Relaxed structures: SiC

One point defect at a time was put into SiC: Si-on-C antisite (site 5 of 5); C interstitial. The perfect cell has 40 atoms. Its lattice was held, and the atoms relaxed.

A neutral Si-on-C antisite (site 5 of 5) in SiC (R3m), 40-atom cell, relaxed in PBE (Quantum ESPRESSO):
{"group": "R3m", "cell": {"a": 6.187, "c": 37.958}, "sites": [["C", "3a", 0, 0, 0.1333], ["C", "3a", 0, 0, 0.4], ["C", "3a", 0, 0, 0.599], ["C", "3a", 0, 0, 0.8667], ["C", "9b", 0.0014, 0.5007, 0.1341], ["C", "9b", 0.0084, 0.5042, 0.4019], ["C", "9b", 0.1669, 0.3338, 0.1993], ["C", "9b", 0.1675, 0.3349, 0.3331], ["C", "9b", 0.1695, 0.3391, 0.9313], ["Si", "3a", 0, 0, 0.002], ["Si", "3a", 0, 0, 0.0584], ["Si", "3a", 0, 0, 0.1831], ["Si", "3a", 0, 0, 0.4503], ["Si", "3a", 0, 0, 0.6493], ["Si", "3a", 0, 0, 0.9168], ["Si", "9b", 0.0001, 0.5, 0.1835], ["Si", "9b", 0.0001, 0.5001, 0.0501], ["Si", "9b", 0.0052, 0.5026, 0.4512], ["Si", "9b", 0.1669, 0.3338, 0.2485], ["Si", "9b", 0.182, 0.3641, 0.9807]]}

A neutral C interstitial in SiC (R3m), 40-atom cell, spin-polarized, relaxed in PBE (Quantum ESPRESSO):
41
Lattice="6.1868 0 0 3.0934 -5.3579 0 0 -3.5719 -12.6526" pbc="T T T"
C 7.729 -6.29 -12.62
C 6.165 -3.621 -12.613
Si 4.624 -6.416 -10.893
Si 2.974 -3.558 -10.893
Si 7.748 -6.279 -10.725
Si 6.304 -3.541 -10.713
C 4.36 -4.663 -10.62
C 3.12 -7.15 -10.082
C 6.186 -7.181 -10.132
C 1.586 -4.494 -10.082
C 5.085 -4.245 -9.558
Si 6.222 -7.16 -8.199
Si 3.153 -7.145 -8.157
Si 1.607 -4.467 -8.157
Si 4.776 -4.423 -7.853
C 7.77 -6.266 -7.576
C 4.695 -6.27 -7.494
C 3.136 -3.57 -7.494
C 6.338 -3.521 -7.398
Si 7.764 -6.27 -5.671
Si 4.681 -6.28 -5.61
Si 3.12 -3.577 -5.61
Si 6.274 -3.558 -5.564
C 3.114 -5.382 -5.037
C 6.232 -5.373 -5.016
C 4.682 -2.687 -5.016
C 1.608 -2.68 -4.942
Si 3.091 -5.396 -3.158
Si 6.206 -5.391 -3.136
Si 1.573 -2.7 -3.09
Si 4.652 -2.701 -3.136
C 4.632 -4.506 -2.586
C 7.748 -4.495 -2.498
C 3.113 -1.811 -2.503
C 6.199 -1.813 -2.498
Si 4.594 -4.528 -0.726
Si 7.714 -4.506 -0.609
Si 3.083 -1.829 -0.63
Si 6.173 -1.837 -0.609
C 6.115 -5.374 -0.093
C 4.622 -2.788 -0.093
